Relaxed structures: CuWO4

In CuWO4, every Cu atom was replaced by Cr, Fe or Zn. Each began in the structure of CuWO4, and the atoms and the lattice relaxed within its symmetry.

CuWO4 (P-1), spin-polarized, relaxed in r2SCAN (VASP):
{"group": "P-1", "cell": {"a": 4.703, "b": 4.89, "c": 5.862, "alpha": 87.88, "beta": 82.98, "gamma": 87.25}, "sites": [["Cu", "2i", 0.0049, 0.2469, 0.3436], ["O", "2i", 0.2345, 0.9048, 0.381], ["O", "2i", 0.2479, 0.4288, 0.647], ["O", "2i", 0.2826, 0.9455, 0.9087], ["O", "2i", 0.2837, 0.4294, 0.1193], ["W", "2i", 0.4816, 0.2544, 0.8277]]}

CuWO4 (P-1), spin-polarized, relaxed in PBEsol (VASP):
{"group": "P-1", "cell": {"a": 4.672, "b": 4.881, "c": 5.855, "alpha": 87.52, "beta": 83.26, "gamma": 87.17}, "sites": [["Cu", "2i", 0.0046, 0.2478, 0.3446], ["O", "2i", 0.2335, 0.9058, 0.3813], ["O", "2i", 0.2468, 0.4299, 0.6478], ["O", "2i", 0.2812, 0.9434, 0.9097], ["O", "2i", 0.2824, 0.4287, 0.119], ["W", "2i", 0.485, 0.2539, 0.8297]]}

CrWO4 (P-1), spin-polarized, relaxed in r2SCAN (VASP):
{"group": "P-1", "cell": {"a": 4.607, "b": 4.966, "c": 5.5, "alpha": 88.14, "beta": 88.14, "gamma": 87.54}, "sites": [["Cr", "2i", 0.0051, 0.2581, 0.3619], ["O", "2i", 0.2256, 0.4049, 0.624], ["O", "2i", 0.2399, 0.9068, 0.3724], ["O", "2i", 0.2434, 0.9107, 0.8692], ["O", "2i", 0.2844, 0.4178, 0.1202], ["W", "2i", 0.4852, 0.223, 0.8598]]}

CrWO4 (P-1), spin-polarized, relaxed in PBEsol (VASP):
{"group": "P-1", "cell": {"a": 4.569, "b": 4.938, "c": 5.479, "alpha": 88.02, "beta": 88.25, "gamma": 87.76}, "sites": [["Cr", "2i", 0.004, 0.2574, 0.3626], ["O", "2i", 0.2239, 0.4067, 0.6234], ["O", "2i", 0.238, 0.9091, 0.3738], ["O", "2i", 0.242, 0.9094, 0.8674], ["O", "2i", 0.2819, 0.4186, 0.1227], ["W", "2i", 0.4862, 0.2248, 0.8603]]}

FeWO4 (P-1), spin-polarized, relaxed in r2SCAN (VASP):
{"group": "P-1", "cell": {"a": 4.678, "b": 4.959, "c": 5.686, "alpha": 89.99, "beta": 89.93, "gamma": 89.81}, "sites": [["Fe", "2i", 0, 0.7502, 0.6575], ["O", "2i", 0.241, 0.6016, 0.3753], ["O", "2i", 0.2415, 0.1016, 0.6248], ["O", "2i", 0.2812, 0.0715, 0.1106], ["O", "2i", 0.2813, 0.5715, 0.8895], ["W", "2i", 0.4998, 0.2501, 0.8241]]}

FeWO4 (started in P-1), spin-polarized, relaxed in PBEsol (VASP) (doubtful: it relaxed to a cell whose proportions differ from the given one's by over 8%):
{"group": "P2/c", "cell": {"a": 4.646, "b": 5.659, "c": 4.93, "beta": 90.41}, "sites": [["Fe", "2e", 0, 0.3482, 0.75], ["O", "4g", 0.2408, 0.3745, 0.4016], ["O", "4g", 0.2782, 0.1122, 0.9249], ["W", "2f", 0.5, 0.1725, 0.25]]}

ZnWO4 (P-1), relaxed in r2SCAN (VASP):
{"group": "P-1", "cell": {"a": 4.68, "b": 4.935, "c": 5.731, "alpha": 90.01, "beta": 90.03, "gamma": 90.59}, "sites": [["O", "2i", 0.243, 0.5972, 0.3763], ["O", "2i", 0.243, 0.0974, 0.6237], ["O", "2i", 0.2828, 0.0649, 0.1062], ["O", "2i", 0.2829, 0.565, 0.8937], ["W", "2i", 0.4998, 0.75, 0.1815], ["Zn", "2i", 0, 0.7502, 0.6773]]}

ZnWO4 (started in P-1), relaxed in PBEsol (VASP) (doubtful: it relaxed to a cell whose proportions differ from the given one's by over 8%):
{"group": "P2/c", "cell": {"a": 4.671, "b": 5.717, "c": 4.927, "beta": 90.61}, "sites": [["O", "4g", 0.242, 0.3763, 0.0975], ["O", "4g", 0.2828, 0.106, 0.5663], ["W", "2f", 0.5, 0.1798, 0.25], ["Zn", "2e", 0, 0.3241, 0.75]]}

FeWO4 (P-1), held on the lattice of CuWO4, spin-polarized, relaxed in r2SCAN (VASP):
{"group": "P-1", "cell": {"a": 4.704, "b": 4.89, "c": 5.862, "alpha": 87.88, "beta": 82.94, "gamma": 87.24}, "sites": [["Fe", "2i", 0.015, 0.7638, 0.6815], ["O", "2i", 0.2287, 0.8918, 0.3774], ["O", "2i", 0.2547, 0.4082, 0.6292], ["O", "2i", 0.2797, 0.4317, 0.1145], ["O", "2i", 0.2825, 0.9407, 0.901], ["W", "2i", 0.4819, 0.2578, 0.8235]]}

FeWO4 (P-1), held on the lattice of CuWO4, spin-polarized, relaxed in PBEsol (VASP):
{"group": "P-1", "cell": {"a": 4.672, "b": 4.882, "c": 5.855, "alpha": 87.51, "beta": 83.25, "gamma": 87.16}, "sites": [["Fe", "2i", 0.0349, 0.7766, 0.6873], ["O", "2i", 0.2276, 0.8989, 0.3759], ["O", "2i", 0.2529, 0.4255, 0.6448], ["O", "2i", 0.2765, 0.4252, 0.1219], ["O", "2i", 0.2804, 0.9359, 0.9008], ["W", "2i", 0.4928, 0.2613, 0.8303]]}
